Trigonal K2NaYI6 from first principles

The starting structure is a calculated one from the Alexandria database (agm004938486).

The geometry is from r2SCAN (our DFT code, 500 eV cutoff) under symmetry constraints. Single-point runs followed with G0W0@r2SCAN (VASP). Values from PBEsol (our DFT code) follow a separate relaxation.

Computing times, on virtual CPUs of a shared Intel Xeon server
Method | k-points | One run
r2SCAN (our DFT code) | 4×4×4 | 3.2 min on 1 CPU
PBEsol (our DFT code) | 4×4×4 | 2.4 min on 1 CPU
MVS (VASP) | 4×4×4 | not given
r2SCAN+SOC (our DFT code) | 4×4×4 | 1.7 min on 8 CPUs
HSE06 (our DFT code) | 2×2×2 | 3.3 min on 1 CPU
DD-RSH-CAM (our DFT code) | 2×2×2 | 4.9 min on 1 CPU
G0W0@r2SCAN (VASP) | 2×2×2 | not given
evGW0@PBEsol (VASP) | 2×2×2 | not given
One run is the wall time to compute the 10-atom cell from scratch, at fixed geometry with those k-points, plus any analysis of its bands, orbitals and charges, which differs between methods. One run of DD-RSH-CAM (our DFT code) leaves out the run for its permittivity.

The G0W0@r2SCAN gap is rough, as its basis and k-mesh aren't fully converged. Spin-orbit coupling is left out of the properties listed below, though the crystal holds I. The formation energy's elemental references include the I2 molecule.

Property | r2SCAN | G0W0@r2SCAN | PBEsol
Band gap (eV) | 3.89 | 5.89 | 3.40
Formation energy (eV/atom) | −1.775 | n/a | −1.587
Volume per atom (Å³) | 43.76 | n/a | 42.09
Mean static permittivity | 6.8 | n/a | 7.3
Bulk modulus (GPa) | n/a | n/a | 13
Harmonic-mean hole mass (m_e) | 0.90 | n/a | 0.76

In r2SCAN the valence edge is mainly I p; the conduction edge is mainly Y d. The self-consistent evGW0@PBEsol in the program VASP gives a band gap of 6.01 eV.

At 0 K, r2SCAN finds no imaginary vibration at the zone centre.

The crystal is trigonal (R3). Its primitive cell in fractional coordinates:
a, b, c = 8.603, 8.603, 8.603 Å; α, β, γ = 58.78°, 58.78°, 58.78°
Na 0.7904 0.7904 0.7904
K 0.0001 0.0001 0.0001
K 0.5068 0.5068 0.5068
Y 0.2945 0.2945 0.2945
I 0.9559 0.148 0.5407
I 0.148 0.5407 0.9559
I 0.5407 0.9559 0.148
I 0.4351 0.065 0.6381
I 0.065 0.6381 0.4351
I 0.6381 0.4351 0.065